Relaxed structures: ScSe

Films of ScSe with (001) faces were cut to different thicknesses. Each has the bulk's composition, and bare surfaces. The in-plane lattice was held at the bulk's, and all atoms relaxed.

The (001) surface of ScSe (Fm-3m), 8.1 Å film, relaxed in PBEsol (Quantum ESPRESSO):
6
Lattice="3.8132 0 0 0 3.8132 0 0 0 18.3925" pbc="T T F"
Se 1.907 1.907 6.299
Sc 0 0 6.695
Se 0 0 9.196
Sc 1.907 1.907 9.196
Sc 0 0 11.698
Se 1.907 1.907 12.093

The (001) surface of ScSe (Fm-3m), 13.5 Å film, relaxed in PBEsol (Quantum ESPRESSO):
10
Lattice="3.8132 0 0 0 3.8132 0 0 0 23.7849" pbc="T T F"
Se 1.907 1.907 6.223
Sc 0 0 6.697
Sc 1.907 1.907 9.002
Se 0 0 9.263
Sc 0 0 11.892
Se 1.907 1.907 11.892
Se 0 0 14.522
Sc 1.907 1.907 14.782
Sc 0 0 17.088
Se 1.907 1.907 17.562
